Crystal record: SrAg2SiSTe3 (Cm)

This crystal was built from BaAg2SiSTe3 (Cm) by replacing Ba by Sr.

Our DFT code relaxed the cell in HSE06, with our DFT code's soft PAW datasets, plane waves to 420 eV, Gaussian smearing of 0.02 eV, and energies, forces and stresses corrected to twice the k-points along each axis by r2SCAN's change. A copy was also relaxed with r2SCAN (our DFT code) and the machine-learned potential MACE-MPA-0.

Computing times, on virtual CPUs of a shared AMD EPYC server
Method | k-points | One run
HSE06 (our DFT code) | 3×3×3 | 82 s on 1 CPU
r2SCAN (our DFT code) | 5×5×5 | 1.8 min on 1 CPU
r2SCAN+rVV10 (our DFT code) | 5×5×5 | 57 s on 1 CPU
r2SCANh+SOC (our DFT code) | 3×3×3 | 2.6 min on 8 CPUs
MACE-MPA-0 | n/a | under 1 s on 1 CPU
One run is the wall time to compute the 8-atom cell from scratch, at fixed geometry with those k-points, plus any analysis of its bands, orbitals and charges, which differs between methods. Semilocal runs correct the energies, forces and stresses of HSE06 (our DFT code) and r2SCANh+SOC (our DFT code) for a coarse k-mesh, and a single run's time leaves them out.

Spin-orbit coupling is left out of the properties listed below, though the crystal holds Te. The formation energy's elemental references include the S8 molecule. The HSE06 k-mesh is coarse, which can put its gap about 0.05 eV off.

data_SrAg2SiSTe3
_symmetry_space_group_name_H-M 'Cm'
_symmetry_Int_Tables_number 8
_cell_length_a 9.597
_cell_length_b 9.986
_cell_length_c 6.769
_cell_angle_alpha 90
_cell_angle_beta 132.49
_cell_angle_gamma 90
loop_
_atom_site_label
_atom_site_fract_x
_atom_site_fract_y
_atom_site_fract_z
Si1 0.9916 0 0.4465
S1 0.9207 0 0.0753
Ag1 0.0039 0.2347 0.018
Te1 0.3434 0 0.8416
Te2 0.3677 0.2939 0.4945
Sr1 0.5561 0 0.5102

Property | HSE06 | r2SCAN | MACE-MPA-0
Band gap (eV) | 1.92 | 1.19 | n/a
Formation energy (eV/atom) | −0.684 | −0.672 | −0.578
Volume per atom (Å³) | 29.89 | 29.51 | 30.79
Bulk modulus (GPa) | n/a | n/a | 32
Harmonic-mean electron mass (m_e) | n/a | 0.516 | n/a

In HSE06 the gap is nearly direct. BEEF-vdW in the program VASP disagrees on the harmonic-mean electron mass, giving 0.159 m_e.

At 0 K, HSE06 finds no imaginary vibration at the zone centre, though PBEsol in our DFT code finds a vibration that is very soft or unstable.